Relaxed structures from a DFT study of Cr on Hf's site in HfO2 (P21/c)

They can include metastable forms and reference structures, such as a clean host or a free molecule. Learned potentials proposed many of the starting structures, and made any amorphous part.

A periodic cell (CrHf23O48, charge +2), relaxed in r2SCAN:
72
Lattice="5.9776 -5.1817 -5.2301 5.9776 5.1817 -5.2301 3.3847 0 10.4407" pbc="T T T"
O 8.544 0.904 -7.081
Hf 10.192 -0.312 -6.746
Hf 7.375 2.325 -6.366
O 8.969 -1.756 -5.941
O 10.829 1.273 -5.418
O 11.311 -1.267 -5.081
O 6.214 -1.185 -5.146
O 6.285 4.379 -4.752
O 7.853 -3.713 -4.354
O 8.055 1.731 -4.425
Hf 9.8 2.749 -4.188
Hf 9.83 -2.362 -4.116
Hf 4.665 2.82 -4.07
Hf 6.877 0.209 -3.712
Hf 11.996 0.223 -3.742
O 8.559 -0.958 -3.41
O 5.525 -4.01 -2.894
O 10.397 1.3 -2.785
O 5.311 1.262 -2.745
O 5.76 -1.41 -2.53
O 10.929 -1.355 -2.511
O 5.745 3.747 -2.404
O 12.696 0.92 -1.885
O 7.59 -4.416 -1.818
O 7.627 0.836 -1.821
O 2.499 0.9 -1.796
Hf 14.415 -0.095 -1.571
Hf 4.208 -0.222 -1.544
Hf 9.348 -0.226 -1.547
Hf 6.446 -2.804 -1.134
Hf 6.47 2.325 -1.082
O 8.168 -1.761 -0.852
O 8.167 3.447 -0.8
O 3.004 -1.665 -0.727
O 4.852 1.249 -0.111
O 9.988 1.262 -0.146
O 5.371 -1.279 0.091
O 10.475 -1.25 0.088
O 7.196 -3.489 0.73
O 12.331 1.679 0.746
O 7.177 1.711 0.814
Hf 8.887 -2.364 1.042
Hf 8.882 2.806 1.111
Hf 5.99 0.213 1.509
Hf 11.126 0.218 1.48
Cr 1.091 0.206 1.659
O 7.691 -0.892 1.81
O 7.723 4.327 1.804
O 12.793 -0.93 1.864
O 2.448 -0.849 1.872
O 9.58 -3.845 2.379
O 4.377 1.302 2.476
O 9.583 1.32 2.462
O 4.823 -1.341 2.7
O 10.01 -1.319 2.686
O 10.007 3.86 2.839
O 6.749 0.925 3.377
Hf 8.446 -0.176 3.68
Hf 3.403 -0.221 3.784
Hf 10.612 -2.775 4.01
Hf 5.559 -2.799 4.135
Hf 5.636 2.411 4.158
O 7.203 -1.605 4.443
O 7.403 3.532 4.493
O 8.969 -3.667 4.822
O 4.068 1.267 5.071
O 9.155 1.377 5.08
O 4.476 -1.261 5.384
O 6.365 1.725 6.032
Hf 8.057 -2.394 6.225
Hf 5.183 0.215 6.751
O 6.832 -0.928 7.066

A periodic cell (CrHf23O48, atomic moments summing to 1.8 μB), relaxed in r2SCAN:
72
Lattice="5.9776 -5.1817 -5.2301 5.9776 5.1817 -5.2301 3.3847 0 10.4407" pbc="T T T"
O 8.487 0.891 -7.025
Hf 10.188 -0.239 -6.754
Hf 7.251 -2.838 -6.33
Hf 7.288 2.409 -6.3
O 8.987 -1.757 -5.981
O 10.829 1.266 -5.361
O 11.301 -1.269 -5.096
O 6.217 -1.238 -5.104
O 6.23 4.009 -5.098
O 7.927 -3.598 -4.356
O 8.041 1.718 -4.411
Hf 9.757 2.782 -4.156
Hf 9.74 -2.391 -4.121
Hf 6.856 0.221 -3.698
Hf 11.988 0.206 -3.704
O 8.555 -0.91 -3.404
O 5.397 -3.923 -2.765
O 10.398 1.317 -2.75
O 5.306 1.349 -2.724
O 5.781 -1.357 -2.496
O 10.884 -1.353 -2.503
O 5.825 3.865 -2.476
O 7.668 -4.284 -1.834
O 2.5 0.87 -1.797
O 7.613 0.869 -1.808
O 12.709 0.877 -1.835
Hf 4.212 -0.22 -1.532
Hf 9.327 -0.22 -1.525
Hf 14.465 -0.185 -1.52
Hf 6.432 -2.81 -1.106
Hf 6.44 2.377 -1.087
O 3.04 -1.708 -0.776
O 8.149 -1.722 -0.806
O 8.153 3.476 -0.799
O 4.854 1.25 -0.111
O 9.978 1.259 -0.123
O 5.358 -1.265 0.115
O 10.461 -1.25 0.12
O 7.19 -3.495 0.766
O 7.181 1.715 0.8
O 12.295 1.706 0.794
Hf 8.894 -2.377 1.075
Hf 8.897 2.816 1.093
Hf 6.008 0.217 1.514
Hf 11.115 0.222 1.536
Cr 1.07 0.213 1.724
O 7.706 -0.891 1.816
O 12.814 -0.895 1.841
O 7.711 4.297 1.816
O 2.503 -0.88 1.85
O 9.574 -3.858 2.439
O 4.422 1.309 2.482
O 9.547 1.335 2.495
O 4.869 -1.346 2.709
O 10.016 -1.343 2.732
O 10.038 3.849 2.718
O 6.746 0.885 3.399
Hf 3.388 -0.216 3.733
Hf 8.456 -0.212 3.705
Hf 5.576 -2.816 4.142
Hf 5.602 2.386 4.152
O 7.246 -1.676 4.433
O 7.294 3.497 4.434
O 8.992 -3.79 4.949
O 4.027 1.261 5.093
O 9.118 1.282 5.104
O 4.492 -1.253 5.344
O 6.351 1.731 6.022
Hf 8.067 -2.426 6.286
Hf 8.087 2.873 6.306
Hf 5.185 0.221 6.737
O 6.872 -0.89 7.036

A periodic cell (CrHf23O48, charge -4, atomic moments summing to 1.9 μB), relaxed in r2SCAN:
72
Lattice="5.9776 -5.1817 -5.2301 5.9776 5.1817 -5.2301 3.3847 0 10.4407" pbc="T T T"
O 8.474 0.854 -7.024
Hf 10.26 -0.218 -6.761
Hf 7.309 -2.869 -6.345
Hf 7.283 2.423 -6.303
O 9.012 -1.722 -6.066
O 10.778 1.265 -5.309
O 6.137 3.845 -5.25
O 6.237 -1.254 -5.136
O 11.289 -1.298 -5.092
O 8.004 -3.459 -4.538
O 8.002 1.779 -4.385
Hf 9.666 -2.419 -4.144
Hf 9.747 2.869 -4.127
Hf 12.016 0.243 -3.802
Hf 6.859 0.204 -3.717
O 8.6 -0.828 -3.453
Cr 7.202 -4.599 -3.156
O 5.304 1.297 -2.769
O 5.281 -3.841 -2.709
O 10.378 1.347 -2.735
O 5.819 -1.332 -2.542
O 10.887 -1.325 -2.503
O 5.707 3.739 -2.464
O 2.538 0.847 -1.869
O 7.58 0.802 -1.789
O 12.675 0.83 -1.836
Hf 4.252 -0.251 -1.566
Hf 9.354 -0.213 -1.547
Hf 14.452 -0.207 -1.538
Hf 6.499 -2.879 -1.095
Hf 6.442 2.375 -1.1
O 7.196 -4.767 -0.989
O 8.27 3.289 -0.904
O 8.212 -1.753 -0.816
O 3.054 -1.736 -0.839
O 4.871 1.239 -0.151
O 9.998 1.236 -0.122
O 5.352 -1.238 0.076
O 10.495 -1.241 0.112
O 12.315 1.713 0.776
O 7.17 1.757 0.817
O 7.108 -3.256 1
Hf 8.926 2.818 1.033
Hf 8.912 -2.362 1.083
Hf 6 0.212 1.506
Hf 11.148 0.234 1.523
O 2.65 -0.773 1.742
O 7.758 4.341 1.741
O 12.828 -0.87 1.782
O 7.789 -0.771 1.755
O 9.596 -3.872 2.411
O 4.511 1.344 2.461
O 9.565 1.363 2.479
O 4.98 -1.33 2.695
O 10.031 -1.343 2.706
O 10.059 3.863 2.682
O 6.778 0.884 3.406
Hf 3.13 -0.081 3.601
Hf 8.473 -0.22 3.681
Hf 5.562 -2.785 4.096
Hf 5.57 2.374 4.113
O 7.281 -1.7 4.367
O 7.226 3.5 4.393
O 8.983 -3.804 4.895
O 9.117 1.222 5.084
O 4.005 1.286 5.077
O 4.559 -1.307 5.378
O 6.349 1.713 5.988
Hf 8.117 -2.456 6.275
Hf 8.085 2.864 6.283
Hf 5.183 0.188 6.686
O 6.9 -0.907 6.983

A periodic cell (CrHf23O48, charge -4, atomic moments summing to 3.5 μB), relaxed in r2SCAN:
72
Lattice="5.9776 -5.1817 -5.2301 5.9776 5.1817 -5.2301 3.3847 0 10.4407" pbc="T T T"
O 8.434 0.825 -7.011
Hf 10.232 -0.207 -6.795
Hf 7.304 -2.848 -6.269
Hf 7.275 2.393 -6.308
O 9.041 -1.731 -6.079
O 10.861 1.224 -5.325
O 6.178 3.869 -5.214
O 11.349 -1.259 -5.116
O 6.235 -1.236 -5.111
O 8.022 -3.369 -4.424
O 8.032 1.737 -4.42
Hf 9.716 -2.383 -4.172
Hf 9.777 2.814 -4.149
Hf 6.859 0.229 -3.703
Hf 11.973 0.221 -3.702
O 8.606 -0.826 -3.434
O 5.282 1.308 -2.741
O 10.39 1.34 -2.723
O 5.167 -3.778 -2.644
O 5.841 -1.331 -2.511
O 10.902 -1.323 -2.498
O 5.741 3.784 -2.489
O 2.504 0.839 -1.811
O 12.694 0.841 -1.801
O 7.597 0.86 -1.796
O 7.641 -4.308 -1.667
Hf 4.232 -0.242 -1.549
Hf 9.334 -0.214 -1.528
Hf 14.464 -0.206 -1.532
Hf 6.444 -2.851 -1.107
Hf 6.415 2.381 -1.091
O 3.06 -1.752 -0.837
O 8.171 -1.724 -0.815
O 8.162 3.426 -0.823
O 4.859 1.24 -0.133
O 9.956 1.257 -0.113
O 5.369 -1.253 0.09
O 10.478 -1.244 0.112
O 7.162 1.744 0.824
O 12.264 1.756 0.814
O 7.148 -3.4 0.867
Hf 8.907 -2.375 1.082
Hf 8.899 2.817 1.071
Cr 0.983 0.112 1.549
Hf 5.998 0.213 1.527
Hf 11.101 0.23 1.533
O 2.758 -0.883 1.817
O 7.758 -0.822 1.775
O 12.831 -0.841 1.758
O 7.737 4.343 1.78
O 9.569 -3.871 2.453
O 4.443 1.349 2.485
O 9.513 1.35 2.504
O 10.041 -1.357 2.722
O 5.04 -1.336 2.726
O 10.066 3.85 2.678
O 6.744 0.864 3.425
Hf 3.334 -0.223 3.668
Hf 8.47 -0.234 3.693
Hf 5.577 -2.802 4.138
Hf 5.566 2.375 4.127
O 7.281 -1.709 4.401
O 7.263 3.468 4.388
O 8.992 -3.833 4.983
O 9.094 1.24 5.109
O 4.019 1.266 5.108
O 4.493 -1.248 5.321
O 6.325 1.745 6.028
Hf 8.085 -2.436 6.302
Hf 8.062 2.851 6.284
Hf 5.162 0.214 6.721
O 6.895 -0.867 6.998

A periodic cell (CrHf23O48, charge -3, atomic moments summing to 4.3 μB), relaxed in r2SCAN:
72
Lattice="5.9776 -5.1817 -5.2301 5.9776 5.1817 -5.2301 3.3847 0 10.4407" pbc="T T T"
O 8.443 0.827 -7.014
Hf 10.239 -0.207 -6.786
Hf 7.313 -2.845 -6.269
Hf 7.287 2.392 -6.311
O 9.044 -1.731 -6.072
O 10.857 1.233 -5.321
O 6.17 3.857 -5.227
O 11.351 -1.254 -5.115
O 6.232 -1.242 -5.114
O 8.027 -3.372 -4.424
O 8.029 1.74 -4.421
Hf 9.721 -2.382 -4.167
Hf 9.768 2.817 -4.143
Hf 6.862 0.226 -3.708
Hf 11.967 0.224 -3.703
O 8.605 -0.826 -3.434
O 5.183 -3.792 -2.652
O 5.285 1.307 -2.748
O 10.393 1.339 -2.718
O 5.834 -1.333 -2.51
O 10.894 -1.323 -2.489
O 5.741 3.784 -2.494
O 2.506 0.842 -1.813
O 7.599 0.868 -1.806
O 12.703 0.86 -1.808
O 7.651 -4.288 -1.666
Hf 4.233 -0.24 -1.545
Hf 9.324 -0.213 -1.529
Hf 14.464 -0.205 -1.533
Hf 6.439 -2.848 -1.106
Hf 6.411 2.382 -1.1
O 3.062 -1.751 -0.832
O 8.161 -1.71 -0.805
O 8.153 3.437 -0.817
O 4.863 1.245 -0.133
O 9.967 1.26 -0.117
O 5.362 -1.251 0.098
O 10.469 -1.245 0.121
O 7.169 1.731 0.813
O 12.271 1.741 0.811
O 7.155 -3.414 0.862
Hf 8.901 -2.378 1.079
Hf 8.892 2.817 1.067
Cr 0.999 0.132 1.522
Hf 5.998 0.213 1.519
Hf 11.118 0.225 1.532
O 2.729 -0.881 1.819
O 12.825 -0.857 1.772
O 7.745 -0.843 1.788
O 7.722 4.321 1.795
O 9.57 -3.872 2.45
O 4.454 1.338 2.484
O 9.533 1.347 2.489
O 10.026 -1.352 2.726
O 5.02 -1.333 2.73
O 10.06 3.847 2.674
O 6.762 0.882 3.412
Hf 3.321 -0.216 3.669
Hf 8.467 -0.235 3.698
Hf 5.576 -2.799 4.135
Hf 5.571 2.375 4.129
O 7.275 -1.701 4.412
O 7.244 3.494 4.406
O 9.001 -3.839 4.987
O 9.104 1.236 5.095
O 4.026 1.271 5.107
O 4.483 -1.248 5.323
O 6.337 1.727 6.017
Hf 8.091 -2.437 6.309
Hf 8.065 2.848 6.286
Hf 5.169 0.212 6.725
O 6.888 -0.88 7.006

A periodic cell (CrHf23O48, charge -1, atomic moments summing to 2.7 μB), relaxed in r2SCAN:
72
Lattice="5.9776 -5.1817 -5.2301 5.9776 5.1817 -5.2301 3.3847 0 10.4407" pbc="T T T"
O 8.468 0.87 -7.012
Hf 10.203 -0.218 -6.757
Hf 7.279 -2.858 -6.282
Hf 7.288 2.407 -6.297
O 9.003 -1.745 -6.014
O 10.841 1.25 -5.346
O 11.312 -1.271 -5.109
O 6.215 -1.231 -5.098
O 6.219 3.986 -5.113
O 7.97 -3.524 -4.38
O 8.03 1.736 -4.407
Hf 9.684 -2.417 -4.141
Hf 9.752 2.816 -4.138
Hf 6.859 0.227 -3.697
Hf 11.969 0.203 -3.707
O 8.573 -0.867 -3.417
O 5.314 -3.877 -2.729
O 10.395 1.332 -2.738
O 5.301 1.355 -2.726
O 5.795 -1.34 -2.493
O 10.881 -1.342 -2.494
O 5.828 3.859 -2.489
O 7.629 -4.319 -1.81
O 2.505 0.858 -1.811
O 7.606 0.867 -1.798
O 12.705 0.873 -1.831
Hf 4.216 -0.225 -1.531
Hf 9.324 -0.219 -1.526
Hf 14.462 -0.185 -1.523
Hf 6.429 -2.825 -1.11
Hf 6.431 2.381 -1.08
O 3.052 -1.73 -0.803
O 8.158 -1.735 -0.815
O 8.156 3.461 -0.8
O 4.866 1.245 -0.116
O 9.976 1.254 -0.117
O 5.36 -1.264 0.115
O 10.462 -1.253 0.124
O 7.182 -3.483 0.785
O 7.182 1.717 0.804
O 12.285 1.715 0.805
Hf 8.896 -2.384 1.08
Hf 8.896 2.817 1.09
Hf 6.005 0.216 1.519
Hf 11.113 0.217 1.54
O 2.615 -0.872 1.826
O 7.719 -0.881 1.805
O 12.823 -0.88 1.823
Cr 1 0.144 1.751
O 7.709 4.302 1.809
O 9.573 -3.867 2.443
O 4.439 1.322 2.491
O 9.545 1.339 2.495
O 10.018 -1.35 2.738
O 4.93 -1.341 2.73
O 10.04 3.848 2.715
O 6.758 0.887 3.401
Hf 3.368 -0.224 3.699
Hf 8.464 -0.223 3.706
Hf 5.578 -2.813 4.145
Hf 5.59 2.382 4.138
O 7.253 -1.684 4.427
O 7.285 3.496 4.425
O 8.984 -3.801 4.958
O 4.022 1.26 5.09
O 9.113 1.275 5.102
O 4.486 -1.253 5.342
O 6.345 1.731 6.017
Hf 8.076 -2.428 6.298
Hf 8.079 2.871 6.298
Hf 5.181 0.22 6.73
O 6.877 -0.887 7.027

A periodic cell (CrHf23O48, charge +1, atomic moments summing to 0.9 μB), relaxed in r2SCAN:
72
Lattice="5.9776 -5.1817 -5.2301 5.9776 5.1817 -5.2301 3.3847 0 10.4407" pbc="T T T"
O 8.499 0.909 -7.055
Hf 10.189 -0.252 -6.762
Hf 7.328 2.379 -6.317
O 8.983 -1.755 -5.959
O 10.828 1.27 -5.387
O 11.32 -1.259 -5.09
O 6.225 -1.213 -5.133
O 6.257 4.165 -4.926
O 7.894 -3.705 -4.357
O 8.062 1.704 -4.425
Hf 9.774 2.765 -4.173
Hf 9.827 -2.353 -4.128
Hf 4.705 2.873 -4.101
Hf 6.867 0.213 -3.71
Hf 12.012 0.219 -3.714
O 8.558 -0.95 -3.413
O 5.415 -3.942 -2.822
O 10.41 1.309 -2.764
O 5.317 1.318 -2.736
O 5.773 -1.367 -2.519
O 10.917 -1.351 -2.512
O 5.776 3.815 -2.433
O 7.582 -4.41 -1.855
O 12.725 0.903 -1.855
O 2.496 0.896 -1.794
O 7.627 0.853 -1.82
Hf 4.205 -0.212 -1.546
Hf 9.337 -0.228 -1.543
Hf 14.465 -0.146 -1.509
Hf 6.412 -2.807 -1.132
Hf 6.459 2.354 -1.094
O 8.158 -1.766 -0.859
O 3.035 -1.691 -0.763
O 8.162 3.463 -0.801
O 4.854 1.254 -0.116
O 9.984 1.257 -0.137
O 5.37 -1.274 0.096
O 10.459 -1.251 0.095
O 7.2 -3.504 0.723
O 7.176 1.718 0.804
O 12.311 1.697 0.767
Hf 8.884 -2.374 1.041
Hf 8.889 2.818 1.105
Hf 6 0.215 1.503
Hf 11.114 0.229 1.504
Cr 1.11 0.219 1.673
O 7.699 -0.89 1.797
O 7.727 4.312 1.824
O 2.494 -0.898 1.854
O 12.791 -0.909 1.851
O 9.578 -3.838 2.406
O 4.385 1.308 2.468
O 9.556 1.336 2.479
O 4.858 -1.345 2.703
O 10.009 -1.32 2.698
O 10.03 3.862 2.782
O 6.739 0.9 3.38
Hf 3.405 -0.234 3.746
Hf 8.446 -0.188 3.69
Hf 10.618 -2.774 4.033
Hf 5.575 -2.811 4.136
Hf 5.624 2.397 4.159
O 7.231 -1.642 4.43
O 7.348 3.509 4.456
O 9.002 -3.714 4.89
O 4.04 1.259 5.072
O 9.132 1.324 5.092
O 4.486 -1.257 5.362
O 6.354 1.737 6.024
Hf 8.061 -2.407 6.259
Hf 5.186 0.227 6.738
O 6.854 -0.895 7.043

A periodic cell (CrHf23O48, charge +1, atomic moments summing to 0.9 μB), relaxed in r2SCAN:
72
Lattice="5.9776 -5.1817 -5.2301 5.9776 5.1817 -5.2301 3.3847 0 10.4407" pbc="T T T"
O 8.492 0.895 -7.044
Hf 10.19 -0.251 -6.759
Hf 7.272 -2.797 -6.349
Hf 7.304 2.378 -6.304
O 8.999 -1.752 -5.977
O 10.824 1.277 -5.371
O 6.215 -1.263 -5.112
O 11.324 -1.255 -5.09
O 6.254 4.014 -5.021
O 7.964 -3.562 -4.366
O 8.05 1.702 -4.413
Hf 9.75 2.777 -4.173
Hf 9.815 -2.362 -4.113
Hf 4.685 2.844 -4.099
Hf 6.863 0.202 -3.699
Hf 12.008 0.212 -3.697
O 8.564 -0.93 -3.407
O 5.398 -3.932 -2.8
O 10.421 1.317 -2.751
O 5.306 1.31 -2.727
O 5.764 -1.371 -2.503
O 10.91 -1.349 -2.498
O 5.755 3.811 -2.455
O 7.587 -4.327 -1.934
O 2.495 0.876 -1.783
O 7.617 0.855 -1.814
O 12.743 0.885 -1.824
Hf 4.209 -0.214 -1.529
Hf 9.331 -0.229 -1.53
Hf 14.464 -0.211 -1.507
Hf 6.42 -2.804 -1.11
Hf 6.441 2.362 -1.097
O 3.037 -1.713 -0.781
O 8.151 -1.748 -0.826
O 8.148 3.475 -0.825
O 4.849 1.255 -0.107
O 9.978 1.253 -0.131
O 5.359 -1.265 0.11
O 10.455 -1.262 0.111
O 7.206 -3.518 0.732
O 7.175 1.717 0.803
O 12.297 1.701 0.779
Hf 8.889 -2.382 1.07
Hf 8.894 2.807 1.087
Hf 6.004 0.216 1.513
Hf 11.112 0.217 1.521
Cr 1.019 0.315 1.555
O 7.696 -0.901 1.807
O 12.798 -0.901 1.834
O 2.422 -0.808 1.761
O 7.726 4.295 1.824
O 9.548 -3.843 2.485
O 4.413 1.321 2.493
O 9.542 1.33 2.487
O 4.805 -1.339 2.696
O 10.022 -1.334 2.722
O 10.034 3.845 2.749
O 6.733 0.859 3.41
Hf 3.351 -0.205 3.711
Hf 8.456 -0.211 3.695
Hf 5.562 -2.817 4.135
Hf 5.601 2.373 4.164
O 7.283 -1.725 4.416
O 7.326 3.465 4.442
O 9.148 -3.916 5.112
O 4.003 1.245 5.096
O 9.126 1.271 5.104
O 4.488 -1.258 5.342
O 6.324 1.723 6.039
Hf 8.035 -2.401 6.293
Hf 5.156 0.213 6.752
O 6.851 -0.89 7.035

A periodic cell (CrHf23O48, charge -2, atomic moments summing to 3.4 μB), relaxed in r2SCAN:
72
Lattice="5.9776 -5.1817 -5.2301 5.9776 5.1817 -5.2301 3.3847 0 10.4407" pbc="T T T"
O 8.434 0.818 -7.005
Hf 10.25 -0.199 -6.782
Hf 7.337 -2.814 -6.283
Hf 7.296 2.356 -6.304
O 9.039 -1.711 -6.043
O 10.85 1.232 -5.282
O 6.179 3.828 -5.161
O 6.228 -1.274 -5.104
O 11.361 -1.252 -5.088
O 8.068 -3.362 -4.409
O 8.032 1.731 -4.404
Hf 4.69 -2.441 -4.097
Hf 9.758 -2.359 -4.147
Hf 9.765 2.813 -4.132
Hf 6.869 0.203 -3.7
Hf 11.976 0.222 -3.678
O 8.617 -0.832 -3.415
O 5.292 1.275 -2.742
O 10.408 1.344 -2.7
O 5.125 -3.757 -2.594
O 5.837 -1.328 -2.498
O 10.9 -1.328 -2.473
O 5.68 3.732 -2.442
O 2.522 0.853 -1.803
O 7.61 0.872 -1.801
O 12.722 0.859 -1.783
O 7.63 -4.276 -1.695
Hf 4.235 -0.243 -1.532
Hf 9.32 -0.219 -1.511
Hf 14.452 -0.231 -1.519
Hf 6.427 -2.856 -1.105
Hf 6.416 2.37 -1.086
O 3.049 -1.752 -0.818
O 8.152 -1.709 -0.79
O 8.149 3.448 -0.807
O 4.87 1.244 -0.117
O 9.967 1.253 -0.105
O 5.349 -1.251 0.116
O 10.466 -1.257 0.128
O 7.173 1.725 0.831
O 12.271 1.728 0.818
O 7.16 -3.435 0.862
Hf 8.892 -2.385 1.089
Cr 1.107 0.152 1.063
Hf 8.894 2.808 1.082
Hf 5.995 0.209 1.535
Hf 11.115 0.213 1.538
O 7.728 -0.862 1.807
O 12.816 -0.865 1.78
O 2.666 -0.841 1.769
O 7.729 4.316 1.812
O 9.566 -3.863 2.49
O 4.451 1.348 2.497
O 9.528 1.338 2.499
O 4.948 -1.34 2.729
O 10.024 -1.349 2.732
O 10.047 3.838 2.711
O 6.746 0.857 3.436
Hf 3.268 -0.198 3.659
Hf 8.461 -0.242 3.712
Hf 5.567 -2.798 4.152
Hf 5.568 2.363 4.151
O 7.296 -1.744 4.415
O 7.263 3.464 4.422
O 9.103 -3.934 5.096
O 9.114 1.218 5.108
O 4.011 1.253 5.118
O 4.485 -1.262 5.342
O 6.322 1.712 6.038
Hf 8.047 2.822 6.333
Hf 5.154 0.201 6.745
O 6.876 -0.896 7.024

A periodic cell (CrHf23O48, atomic moments summing to 1.8 μB), relaxed in r2SCAN:
72
Lattice="5.9776 -5.1817 -5.2301 5.9776 5.1817 -5.2301 3.3847 0 10.4407" pbc="T T T"
O 8.483 0.871 -7.023
Hf 10.207 -0.23 -6.754
Hf 7.305 -2.841 -6.284
Hf 7.303 2.38 -6.302
O 9.013 -1.749 -6.01
O 10.834 1.266 -5.353
O 6.215 -1.26 -5.097
O 11.321 -1.262 -5.104
O 6.249 3.975 -5.072
O 8.01 -3.524 -4.392
O 8.039 1.719 -4.408
Hf 9.738 -2.402 -4.126
Hf 9.732 2.821 -4.144
Hf 6.865 0.213 -3.693
Hf 11.984 0.205 -3.698
O 8.579 -0.883 -3.413
O 5.343 -3.901 -2.748
O 5.304 1.339 -2.721
O 10.416 1.335 -2.739
O 5.778 -1.353 -2.489
O 10.897 -1.346 -2.491
O 5.811 3.859 -2.497
O 7.595 -4.303 -1.92
O 2.506 0.861 -1.803
O 7.612 0.864 -1.801
O 12.734 0.871 -1.812
Hf 4.218 -0.217 -1.522
Hf 9.329 -0.225 -1.526
Hf 14.463 -0.218 -1.512
Hf 6.429 -2.817 -1.1
Hf 6.44 2.38 -1.088
O 3.048 -1.727 -0.8
O 8.155 -1.738 -0.811
O 8.153 3.476 -0.808
O 9.981 1.248 -0.121
O 4.871 1.253 -0.112
O 5.355 -1.26 0.124
O 10.463 -1.265 0.12
O 7.203 -3.511 0.759
O 7.186 1.716 0.803
O 12.291 1.711 0.801
Hf 8.9 -2.387 1.086
Hf 8.902 2.811 1.088
Hf 6.011 0.217 1.52
Hf 11.117 0.207 1.533
Cr 0.929 0.237 1.582
O 7.71 -0.897 1.81
O 12.824 -0.888 1.821
O 2.512 -0.82 1.779
O 7.721 4.295 1.822
O 9.549 -3.856 2.506
O 4.439 1.327 2.499
O 9.548 1.329 2.494
O 4.859 -1.333 2.72
O 10.031 -1.347 2.735
O 10.039 3.841 2.733
O 6.748 0.856 3.419
Hf 3.333 -0.204 3.68
Hf 8.471 -0.228 3.702
Hf 5.568 -2.814 4.144
Hf 5.59 2.367 4.151
O 7.3 -1.744 4.417
O 7.314 3.457 4.428
O 4.001 1.247 5.101
O 9.123 1.261 5.106
O 9.139 -3.951 5.158
O 4.495 -1.262 5.343
O 6.325 1.726 6.034
Hf 8.05 -2.407 6.312
Hf 8.071 2.844 6.32
Hf 5.16 0.214 6.747
O 6.867 -0.881 7.026

A periodic cell (CrHf47O96, charge +2), relaxed in r2SCAN:
144
Lattice="-4.249 10.3634 -5.2171 -4.249 -10.3634 -5.2171 -6.8419 0 10.4537" pbc="T T T"
O -8.194 -0.788 -9.948
Cr -7.416 0.197 -8.755
O -8.952 1.189 -8.1
O -8.716 -1.404 -7.613
O -6.85 -4.274 -7.036
O -6.89 0.778 -7.002
Hf -10.245 -0.253 -6.719
Hf -8.037 -2.821 -6.26
Hf -8.033 2.379 -6.299
O -6.313 -1.719 -5.982
O -6.321 3.443 -6.022
O -4.651 -8.862 -5.61
O -9.59 1.266 -5.389
O -4.492 -3.916 -5.328
O -4.501 1.259 -5.326
O -4.453 6.533 -5.328
O -9.13 -1.262 -5.045
O -7.275 -3.479 -4.382
O -7.284 1.695 -4.427
O -7.264 6.922 -4.374
Hf -5.558 -7.582 -4.192
Hf -10.682 -2.38 -4.093
Hf -5.57 -2.395 -4.098
Hf -5.595 2.821 -4.117
Hf -5.581 8.013 -4.05
Hf -8.451 -4.987 -3.678
Hf -3.361 -4.976 -3.688
Hf -8.451 0.2 -3.679
Hf -3.377 0.234 -3.691
Hf -8.477 5.403 -3.675
Hf -3.37 5.415 -3.678
O -6.749 -6.077 -3.391
O -6.74 -0.888 -3.381
O -6.774 4.302 -3.397
O -11.897 -0.92 -3.335
O -10.027 -3.862 -2.693
O -4.894 -3.868 -2.707
O -10.027 1.316 -2.731
O -4.955 1.341 -2.725
O -4.941 6.486 -2.709
O -4.461 -6.581 -2.495
O -9.56 -1.339 -2.454
O -4.415 -1.339 -2.462
O -9.565 3.842 -2.467
O -4.45 3.857 -2.494
O -7.712 -4.309 -1.79
O -2.582 -4.295 -1.791
O -12.848 0.902 -1.779
O -7.721 0.863 -1.791
O -2.652 0.906 -1.844
O -7.728 6.071 -1.793
Hf -6.007 -5.41 -1.519
Hf -11.132 -0.207 -1.502
Hf -5.995 -0.22 -1.502
Hf -6.02 4.974 -1.506
Hf -8.876 -2.804 -1.073
Hf -8.89 2.357 -1.085
Hf -3.818 2.402 -1.077
Hf -8.911 7.552 -1.058
Hf -3.742 -2.793 -1.046
O -7.2 -6.87 -0.753
O -7.176 -1.718 -0.771
O -7.204 3.464 -0.787
O -2.137 3.548 -0.775
O -12.329 -1.662 -0.703
O -1.951 -1.675 -0.728
O -7.206 8.678 -0.746
O -10.496 -3.891 -0.082
O -5.312 -3.918 -0.103
O -10.501 1.264 -0.092
O -5.358 1.262 -0.106
O -10.465 6.421 -0.099
O -5.353 6.436 -0.09
O -9.991 -6.416 0.114
O -4.862 -6.45 0.126
O -9.985 -1.256 0.147
O -4.854 -1.257 0.144
O -4.893 3.92 0.125
O -10.006 3.909 0.153
O -8.132 -8.692 0.79
O -8.145 -3.489 0.817
O -13.28 -3.402 0.846
O -8.175 1.709 0.815
O -3.021 1.694 0.778
O -8.148 6.889 0.817
O -13.482 1.45 0.907
Hf -6.436 -7.565 1.093
Hf -11.506 -2.434 1.084
Hf -6.432 -2.378 1.112
Hf -11.494 2.832 1.127
Hf -6.448 2.798 1.096
Hf -9.316 -4.977 1.542
Hf -9.334 0.215 1.537
Hf -4.215 0.231 1.537
Hf -9.318 5.404 1.521
O -7.644 -0.894 1.837
O -7.617 4.301 1.829
O -7.655 -6.124 1.879
O -12.903 -0.851 1.917
O -2.521 -0.889 1.859
O -12.769 4.223 1.874
O -10.882 -3.866 2.51
O -5.806 -3.866 2.513
O -10.97 1.311 2.505
O -5.787 1.319 2.494
O -10.885 6.491 2.502
O -10.449 -6.524 2.714
O -10.524 -1.348 2.728
O -10.415 3.836 2.727
O -5.302 3.834 2.732
O -5.321 -1.335 2.766
O -10.453 9.033 2.871
O -8.592 -4.335 3.441
O -8.63 0.86 3.427
O -3.418 0.924 3.379
O -8.56 6.074 3.419
Hf -12.01 -5.383 3.713
Hf -6.893 -5.429 3.73
Hf -6.889 -0.224 3.719
Hf -11.983 4.973 3.721
Hf -6.839 4.954 3.694
Hf -11.95 -0.238 3.806
Hf -9.844 -7.964 4.049
Hf -4.635 2.36 4.13
Hf -9.703 7.513 4.123
Hf -9.761 -2.832 4.161
Hf -9.767 2.378 4.152
O -8.065 3.475 4.41
O -8.106 -6.94 4.54
O -8.069 -1.724 4.451
O -6.209 1.262 5.072
O -10.832 -6.416 5.344
O -10.876 3.969 5.345
O -10.84 -1.258 5.367
O -5.766 -1.269 5.401
O -9.012 -3.497 6.041
O -9.036 1.733 6.022
Hf -7.321 2.824 6.277
Hf -7.326 -2.37 6.354
Hf -5.071 0.213 6.75
O -8.493 -0.853 7.046
O -8.496 4.326 7.031
O -6.631 1.33 7.622
Hf -7.781 -0.107 8.904
